Relaxed structures: Sc4O

In Sc4O, every O atom was replaced by C, N, S or Se. Each began in the structure of Sc4O, and the atoms and the lattice relaxed within its symmetry.

Sc4O (Cmce), relaxed in TM (VASP):
{"group": "Cmce", "cell": {"a": 6.482, "b": 11.414, "c": 5.191}, "sites": [["O", "4a", 0, 0, 0], ["Sc", "8e", 0.25, 0.0752, 0.75], ["Sc", "8f", 0, 0.165, 0.2326]]}

Sc4C (Cmce), relaxed in PBEsol (VASP):
{"group": "Cmce", "cell": {"a": 6.5, "b": 11.311, "c": 5.393}, "sites": [["C", "4a", 0, 0, 0], ["Sc", "8e", 0.25, 0.0793, 0.75], ["Sc", "8f", 0, 0.1645, 0.2259]]}

Sc4C (Cmce), relaxed in TM (VASP):
{"group": "Cmce", "cell": {"a": 6.541, "b": 11.399, "c": 5.425}, "sites": [["C", "4a", 0, 0, 0], ["Sc", "8e", 0.25, 0.0802, 0.75], ["Sc", "8f", 0, 0.1646, 0.2275]]}

Sc4N (Cmce), relaxed in PBEsol (VASP):
{"group": "Cmce", "cell": {"a": 6.4, "b": 11.3, "c": 5.263}, "sites": [["N", "4a", 0, 0, 0], ["Sc", "8e", 0.25, 0.0739, 0.75], ["Sc", "8f", 0, 0.1639, 0.2188]]}

Sc4N (Cmce), relaxed in TM (VASP):
{"group": "Cmce", "cell": {"a": 6.44, "b": 11.4, "c": 5.317}, "sites": [["N", "4a", 0, 0, 0], ["Sc", "8e", 0.25, 0.075, 0.75], ["Sc", "8f", 0, 0.1649, 0.2172]]}

Sc4S (Cmce), relaxed in PBEsol (VASP):
{"group": "Cmce", "cell": {"a": 6.806, "b": 11.937, "c": 5.474}, "sites": [["S", "4a", 0, 0, 0], ["Sc", "8e", 0.25, 0.0968, 0.75], ["Sc", "8f", 0, 0.1726, 0.2543]]}

Sc4S (Cmce), relaxed in TM (VASP):
{"group": "Cmce", "cell": {"a": 6.86, "b": 12.03, "c": 5.514}, "sites": [["S", "4a", 0, 0, 0], ["Sc", "8e", 0.25, 0.0972, 0.75], ["Sc", "8f", 0, 0.1725, 0.2549]]}

Sc4Se (Cmce), relaxed in PBEsol (VASP):
{"group": "Cmce", "cell": {"a": 6.89, "b": 12.563, "c": 5.46}, "sites": [["Sc", "8e", 0.25, 0.1108, 0.75], ["Sc", "8f", 0, 0.1777, 0.2577], ["Se", "4a", 0, 0, 0]]}

Sc4Se (Cmce), relaxed in TM (VASP):
{"group": "Cmce", "cell": {"a": 6.936, "b": 12.647, "c": 5.504}, "sites": [["Sc", "8e", 0.25, 0.1095, 0.75], ["Sc", "8f", 0, 0.1784, 0.2564], ["Se", "4a", 0, 0, 0]]}

Sc4C (Cmce), held on the lattice of Sc4O, relaxed in r2SCAN (VASP):
{"group": "Cmce", "cell": {"a": 6.488, "b": 11.537, "c": 5.214}, "sites": [["C", "4a", 0, 0, 0], ["Sc", "8e", 0.25, 0.0809, 0.75], ["Sc", "8f", 0, 0.1664, 0.2221]]}

Sc4C (Cmce), held on the lattice of Sc4O, relaxed in PBEsol (VASP):
{"group": "Cmce", "cell": {"a": 6.426, "b": 11.339, "c": 5.124}, "sites": [["C", "4a", 0, 0, 0], ["Sc", "8e", 0.25, 0.0825, 0.75], ["Sc", "8f", 0, 0.1654, 0.2303]]}

Sc4C (Cmce), held on the lattice of Sc4O, relaxed in TM (VASP):
{"group": "Cmce", "cell": {"a": 6.475, "b": 11.42, "c": 5.191}, "sites": [["C", "4a", 0, 0, 0], ["Sc", "8e", 0.25, 0.0822, 0.75], ["Sc", "8f", 0, 0.1655, 0.2294]]}
